Tetragonal Ba2Ga from first principles

This crystal was derived from Ba2Zn (I4/mcm) by replacing Zn by Ga.

Method
The geometry is from PBEsol (our DFT code, 420 eV cutoff) under symmetry constraints. Values from the hybrid HSE06 (our DFT code) follow a separate relaxation.

Computing times, on virtual CPUs of a shared AMD EPYC server
Method | k-points | One run
PBEsol (our DFT code) | 7×7×7 | 27 s on 1 CPU
r2SCAN (our DFT code) | 7×7×7 | 45 s on 1 CPU
OFR2 (VASP) | 7×7×7 | not given
HSE06 (our DFT code) | 6×6×6 | 40 s on 6 CPUs
One run is the wall time to compute the 6-atom cell from scratch, at fixed geometry with those k-points, plus any analysis of its bands, orbitals and charges, which differs between methods.

The plasma energy is the unscreened one, from the bands' slopes on the Fermi surface, which was sampled on a fine grid of its own, and not on the k-mesh. It is not the plasmon's energy, which is shifted by transitions between bands. Among metals that have been measured, Drude fits to optical data mostly come within 10% of such values for simple and noble metals. They are up to about 40% lower for transition metals and their compounds, and lower still for strongly correlated ones. The mean over directions is a root mean square. The product ρλ of resistivity and mean free path follows from the Fermi surface alone, which was sampled on a fine grid of its own, and not on the k-mesh. It assumes one mean free path λ for all electrons, and gives neither ρ nor λ by itself. The smaller it is, the less resistivity a thin film's or wire's surfaces add. As a guide to real films it is rough: among metals that have been measured, fits to resistivity against thickness match it for some, and are larger for most, at times tenfold. The mean over directions is a harmonic one. HSE06 tends to make a metal's bands too wide and its moments too large, so a GGA is often nearer to measurement.

Structure
data_Ba2Ga
_symmetry_space_group_name_H-M 'I4/mcm'
_symmetry_Int_Tables_number 140
_cell_length_a 8.021
_cell_length_b 8.021
_cell_length_c 7.633
_cell_angle_alpha 90
_cell_angle_beta 90
_cell_angle_gamma 90
loop_
_atom_site_label
_atom_site_fract_x
_atom_site_fract_y
_atom_site_fract_z
Ga1 0 0 0.25
Ba1 0.2993 0.2007 0

Properties
Property | Method and value
Formation energy (eV/atom) | PBEsol gives −0.221, HSE06 gives −0.223
Volume per atom (Å³) | PBEsol gives 40.92, HSE06 gives 44.73
Drude plasma energy (mean over directions), in eV | PBEsol gives 2.64
Resistivity times mean free path, ρλ (mean over directions), in 10⁻¹⁶ Ω m² | PBEsol gives 26.4

It has no band gap in PBEsol, and the states at the Fermi level are mainly Ga p and Ba d. It has none in HSE06 either.

Stability
At 0 K, PBEsol finds it unstable, with imaginary vibration at the zone centre (down to 73i cm⁻¹).